Relaxed structures: Rh7Ag

Biaxial strain was applied to Rh7Ag in the (001) plane. Positive strain is tensile. The atoms and the rest of the lattice relaxed, so that the only stress is the imposed one.

Rh7Ag (Fm-3m), relaxed in PBEsol (our DFT code):
{"group": "Fm-3m", "cell": {"a": 7.625}, "sites": [["Ag", "4b", 0, 0, 0.5], ["Rh", "4a", 0, 0, 0], ["Rh", "24d", 0, 0.25, 0.25]]}

Rh7Ag (Fm-3m), relaxed in vdW-DF3-opt2 (Quantum ESPRESSO):
{"group": "Fm-3m", "cell": {"a": 7.686}, "sites": [["Ag", "4b", 0, 0, 0.5], ["Rh", "4a", 0, 0, 0], ["Rh", "24d", 0, 0.25, 0.25]]}

Rh7Ag (Fm-3m), relaxed in r2SCAN+rVV10 (our DFT code):
{"group": "Fm-3m", "cell": {"a": 7.642}, "sites": [["Ag", "4b", 0, 0, 0.5], ["Rh", "4a", 0, 0, 0], ["Rh", "24d", 0, 0.25, 0.25]]}

Rh7Ag (Fm-3m), relaxed in HSE06 (our DFT code):
{"group": "Fm-3m", "cell": {"a": 7.637}, "sites": [["Ag", "4b", 0, 0, 0.5], ["Rh", "4a", 0, 0, 0], ["Rh", "24d", 0, 0.25, 0.25]]}

Rh7Ag (Fm-3m), relaxed in HSEsol (our DFT code):
{"group": "Fm-3m", "cell": {"a": 7.572}, "sites": [["Ag", "4b", 0, 0, 0.5], ["Rh", "4a", 0, 0, 0], ["Rh", "24d", 0, 0.25, 0.25]]}

Rh7Ag (Fm-3m), -2.4% biaxial strain in the (001) plane, relaxed in r2SCAN (our DFT code):
{"group": "I4/mmm", "cell": {"a": 5.294, "c": 7.878}, "sites": [["Ag", "2b", 0, 0, 0.5], ["Rh", "2a", 0, 0, 0], ["Rh", "4c", 0, 0.5, 0], ["Rh", "8f", 0.25, 0.25, 0.25]]}

Rh7Ag (Fm-3m), -2.4% biaxial strain in the (001) plane, relaxed in PBEsol (our DFT code):
{"group": "I4/mmm", "cell": {"a": 5.262, "c": 7.83}, "sites": [["Ag", "2b", 0, 0, 0.5], ["Rh", "2a", 0, 0, 0], ["Rh", "4c", 0, 0.5, 0], ["Rh", "8f", 0.25, 0.25, 0.25]]}

Rh7Ag (Fm-3m), -2.4% biaxial strain in the (001) plane, relaxed in vdW-DF3-opt2 (Quantum ESPRESSO):
{"group": "I4/mmm", "cell": {"a": 5.304, "c": 7.893}, "sites": [["Ag", "2b", 0, 0, 0.5], ["Rh", "2a", 0, 0, 0], ["Rh", "4c", 0, 0.5, 0], ["Rh", "8f", 0.25, 0.25, 0.25]]}

Rh7Ag (Fm-3m), -2.4% biaxial strain in the (001) plane, relaxed in r2SCAN+rVV10 (our DFT code):
{"group": "I4/mmm", "cell": {"a": 5.274, "c": 7.849}, "sites": [["Ag", "2b", 0, 0, 0.5], ["Rh", "2a", 0, 0, 0], ["Rh", "4c", 0, 0.5, 0], ["Rh", "8f", 0.25, 0.25, 0.25]]}

Rh7Ag (Fm-3m), -2.4% biaxial strain in the (001) plane, relaxed in HSE06 (our DFT code):
{"group": "I4/mmm", "cell": {"a": 5.27, "c": 7.839}, "sites": [["Ag", "2b", 0, 0, 0.5], ["Rh", "2a", 0, 0, 0], ["Rh", "4c", 0, 0.5, 0], ["Rh", "8f", 0.25, 0.25, 0.25]]}

Rh7Ag (Fm-3m), -2.4% biaxial strain in the (001) plane, relaxed in HSEsol (our DFT code):
{"group": "I4/mmm", "cell": {"a": 5.226, "c": 7.773}, "sites": [["Ag", "2b", 0, 0, 0.5], ["Rh", "2a", 0, 0, 0], ["Rh", "4c", 0, 0.5, 0], ["Rh", "8f", 0.25, 0.25, 0.25]]}

Rh7Ag (Fm-3m), -1.2% biaxial strain in the (001) plane, relaxed in r2SCAN (our DFT code):
{"group": "I4/mmm", "cell": {"a": 5.359, "c": 7.772}, "sites": [["Ag", "2b", 0, 0, 0.5], ["Rh", "2a", 0, 0, 0], ["Rh", "4c", 0, 0.5, 0], ["Rh", "8f", 0.25, 0.25, 0.25]]}

Rh7Ag (Fm-3m), -1.2% biaxial strain in the (001) plane, relaxed in PBEsol (our DFT code):
{"group": "I4/mmm", "cell": {"a": 5.327, "c": 7.725}, "sites": [["Ag", "2b", 0, 0, 0.5], ["Rh", "2a", 0, 0, 0], ["Rh", "4c", 0, 0.5, 0], ["Rh", "8f", 0.25, 0.25, 0.25]]}

Rh7Ag (Fm-3m), -1.2% biaxial strain in the (001) plane, relaxed in vdW-DF3-opt2 (Quantum ESPRESSO):
{"group": "I4/mmm", "cell": {"a": 5.369, "c": 7.787}, "sites": [["Ag", "2b", 0, 0, 0.5], ["Rh", "2a", 0, 0, 0], ["Rh", "4c", 0, 0.5, 0], ["Rh", "8f", 0.25, 0.25, 0.25]]}

Rh7Ag (Fm-3m), -1.2% biaxial strain in the (001) plane, relaxed in r2SCAN+rVV10 (our DFT code):
{"group": "I4/mmm", "cell": {"a": 5.339, "c": 7.744}, "sites": [["Ag", "2b", 0, 0, 0.5], ["Rh", "2a", 0, 0, 0], ["Rh", "4c", 0, 0.5, 0], ["Rh", "8f", 0.25, 0.25, 0.25]]}

Rh7Ag (Fm-3m), -1.2% biaxial strain in the (001) plane, relaxed in HSE06 (our DFT code):
{"group": "I4/mmm", "cell": {"a": 5.335, "c": 7.738}, "sites": [["Ag", "2b", 0, 0, 0.5], ["Rh", "2a", 0, 0, 0], ["Rh", "4c", 0, 0.5, 0], ["Rh", "8f", 0.25, 0.25, 0.25]]}

Rh7Ag (Fm-3m), -1.2% biaxial strain in the (001) plane, relaxed in HSEsol (our DFT code):
{"group": "I4/mmm", "cell": {"a": 5.29, "c": 7.672}, "sites": [["Ag", "2b", 0, 0, 0.5], ["Rh", "2a", 0, 0, 0], ["Rh", "4c", 0, 0.5, 0], ["Rh", "8f", 0.25, 0.25, 0.25]]}

Rh7Ag (Fm-3m), +1.2% biaxial strain in the (001) plane, relaxed in r2SCAN (our DFT code):
{"group": "I4/mmm", "cell": {"a": 5.489, "c": 7.572}, "sites": [["Ag", "2b", 0, 0, 0.5], ["Rh", "2a", 0, 0, 0], ["Rh", "4c", 0, 0.5, 0], ["Rh", "8f", 0.25, 0.25, 0.25]]}

Rh7Ag (Fm-3m), +1.2% biaxial strain in the (001) plane, relaxed in PBEsol (our DFT code):
{"group": "I4/mmm", "cell": {"a": 5.457, "c": 7.528}, "sites": [["Ag", "2b", 0, 0, 0.5], ["Rh", "2a", 0, 0, 0], ["Rh", "4c", 0, 0.5, 0], ["Rh", "8f", 0.25, 0.25, 0.25]]}

Rh7Ag (Fm-3m), +1.2% biaxial strain in the (001) plane, relaxed in vdW-DF3-opt2 (Quantum ESPRESSO):
{"group": "I4/mmm", "cell": {"a": 5.5, "c": 7.587}, "sites": [["Ag", "2b", 0, 0, 0.5], ["Rh", "2a", 0, 0, 0], ["Rh", "4c", 0, 0.5, 0], ["Rh", "8f", 0.25, 0.25, 0.25]]}

Rh7Ag (Fm-3m), +1.2% biaxial strain in the (001) plane, relaxed in r2SCAN+rVV10 (our DFT code):
{"group": "I4/mmm", "cell": {"a": 5.469, "c": 7.543}, "sites": [["Ag", "2b", 0, 0, 0.5], ["Rh", "2a", 0, 0, 0], ["Rh", "4c", 0, 0.5, 0], ["Rh", "8f", 0.25, 0.25, 0.25]]}

Rh7Ag (Fm-3m), +1.2% biaxial strain in the (001) plane, relaxed in HSE06 (our DFT code):
{"group": "I4/mmm", "cell": {"a": 5.465, "c": 7.535}, "sites": [["Ag", "2b", 0, 0, 0.5], ["Rh", "2a", 0, 0, 0], ["Rh", "4c", 0, 0.5, 0], ["Rh", "8f", 0.25, 0.25, 0.25]]}

Rh7Ag (Fm-3m), +1.2% biaxial strain in the (001) plane, relaxed in HSEsol (our DFT code):
{"group": "I4/mmm", "cell": {"a": 5.419, "c": 7.471}, "sites": [["Ag", "2b", 0, 0, 0.5], ["Rh", "2a", 0, 0, 0], ["Rh", "4c", 0, 0.5, 0], ["Rh", "8f", 0.25, 0.25, 0.25]]}

Rh7Ag (Fm-3m), +2.4% biaxial strain in the (001) plane, relaxed in r2SCAN (our DFT code):
{"group": "I4/mmm", "cell": {"a": 5.554, "c": 7.475}, "sites": [["Ag", "2b", 0, 0, 0.5], ["Rh", "2a", 0, 0, 0], ["Rh", "4c", 0, 0.5, 0], ["Rh", "8f", 0.25, 0.25, 0.25]]}

Rh7Ag (Fm-3m), +2.4% biaxial strain in the (001) plane, relaxed in PBEsol (our DFT code):
{"group": "I4/mmm", "cell": {"a": 5.521, "c": 7.432}, "sites": [["Ag", "2b", 0, 0, 0.5], ["Rh", "2a", 0, 0, 0], ["Rh", "4c", 0, 0.5, 0], ["Rh", "8f", 0.25, 0.25, 0.25]]}

Rh7Ag (Fm-3m), +2.4% biaxial strain in the (001) plane, relaxed in vdW-DF3-opt2 (Quantum ESPRESSO):
{"group": "I4/mmm", "cell": {"a": 5.565, "c": 7.49}, "sites": [["Ag", "2b", 0, 0, 0.5], ["Rh", "2a", 0, 0, 0], ["Rh", "4c", 0, 0.5, 0], ["Rh", "8f", 0.25, 0.25, 0.25]]}

Rh7Ag (Fm-3m), +2.4% biaxial strain in the (001) plane, relaxed in r2SCAN+rVV10 (our DFT code):
{"group": "I4/mmm", "cell": {"a": 5.534, "c": 7.446}, "sites": [["Ag", "2b", 0, 0, 0.5], ["Rh", "2a", 0, 0, 0], ["Rh", "4c", 0, 0.5, 0], ["Rh", "8f", 0.25, 0.25, 0.25]]}

Rh7Ag (Fm-3m), +2.4% biaxial strain in the (001) plane, relaxed in HSE06 (our DFT code):
{"group": "I4/mmm", "cell": {"a": 5.529, "c": 7.437}, "sites": [["Ag", "2b", 0, 0, 0.5], ["Rh", "2a", 0, 0, 0], ["Rh", "4c", 0, 0.5, 0], ["Rh", "8f", 0.25, 0.25, 0.25]]}

Rh7Ag (Fm-3m), +2.4% biaxial strain in the (001) plane, relaxed in HSEsol (our DFT code):
{"group": "I4/mmm", "cell": {"a": 5.483, "c": 7.373}, "sites": [["Ag", "2b", 0, 0, 0.5], ["Rh", "2a", 0, 0, 0], ["Rh", "4c", 0, 0.5, 0], ["Rh", "8f", 0.25, 0.25, 0.25]]}

Rh7Ag (Fm-3m), +2.4% biaxial strain in the (001) plane, other dimensions held, relaxed in r2SCAN (our DFT code):
{"group": "I4/mmm", "cell": {"a": 5.554, "c": 7.67}, "sites": [["Ag", "2b", 0, 0, 0.5], ["Rh", "2a", 0, 0, 0], ["Rh", "4c", 0, 0.5, 0], ["Rh", "8f", 0.25, 0.25, 0.25]]}

Rh7Ag (Fm-3m), +2.4% biaxial strain in the (001) plane, other dimensions held, relaxed in PBEsol (our DFT code):
{"group": "I4/mmm", "cell": {"a": 5.521, "c": 7.625}, "sites": [["Ag", "2b", 0, 0, 0.5], ["Rh", "2a", 0, 0, 0], ["Rh", "4c", 0, 0.5, 0], ["Rh", "8f", 0.25, 0.25, 0.25]]}

Rh7Ag (Fm-3m), +2.4% biaxial strain in the (001) plane, other dimensions held, relaxed in vdW-DF3-opt2 (Quantum ESPRESSO):
{"group": "I4/mmm", "cell": {"a": 5.565, "c": 7.686}, "sites": [["Ag", "2b", 0, 0, 0.5], ["Rh", "2a", 0, 0, 0], ["Rh", "4c", 0, 0.5, 0], ["Rh", "8f", 0.25, 0.25, 0.25]]}

Rh7Ag (Fm-3m), +2.4% biaxial strain in the (001) plane, other dimensions held, relaxed in r2SCAN+rVV10 (our DFT code):
{"group": "I4/mmm", "cell": {"a": 5.534, "c": 7.642}, "sites": [["Ag", "2b", 0, 0, 0.5], ["Rh", "2a", 0, 0, 0], ["Rh", "4c", 0, 0.5, 0], ["Rh", "8f", 0.25, 0.25, 0.25]]}

Rh7Ag (Fm-3m), +2.4% biaxial strain in the (001) plane, other dimensions held, relaxed in HSE06 (our DFT code):
{"group": "I4/mmm", "cell": {"a": 5.529, "c": 7.637}, "sites": [["Ag", "2b", 0, 0, 0.5], ["Rh", "2a", 0, 0, 0], ["Rh", "4c", 0, 0.5, 0], ["Rh", "8f", 0.25, 0.25, 0.25]]}

Rh7Ag (Fm-3m), +2.4% biaxial strain in the (001) plane, other dimensions held, relaxed in HSEsol (our DFT code):
{"group": "I4/mmm", "cell": {"a": 5.483, "c": 7.572}, "sites": [["Ag", "2b", 0, 0, 0.5], ["Rh", "2a", 0, 0, 0], ["Rh", "4c", 0, 0.5, 0], ["Rh", "8f", 0.25, 0.25, 0.25]]}
